Relaxed structures: TiC

In TiC, every Ti atom was replaced by Hf or Ta. Each began in the structure of TiC, and the atoms and the lattice relaxed within its symmetry.

TaC (Fm-3m), relaxed in AM05 (VASP):
{"group": "Fm-3m", "cell": {"a": 4.435}, "sites": [["C", "4b", 0, 0, 0.5], ["Ta", "4a", 0, 0, 0]]}

HfC (Fm-3m), held on the lattice of TiC, relaxed in AM05 (VASP):
{"group": "Fm-3m", "cell": {"a": 4.289}, "sites": [["C", "4b", 0, 0, 0.5], ["Hf", "4a", 0, 0, 0]]}
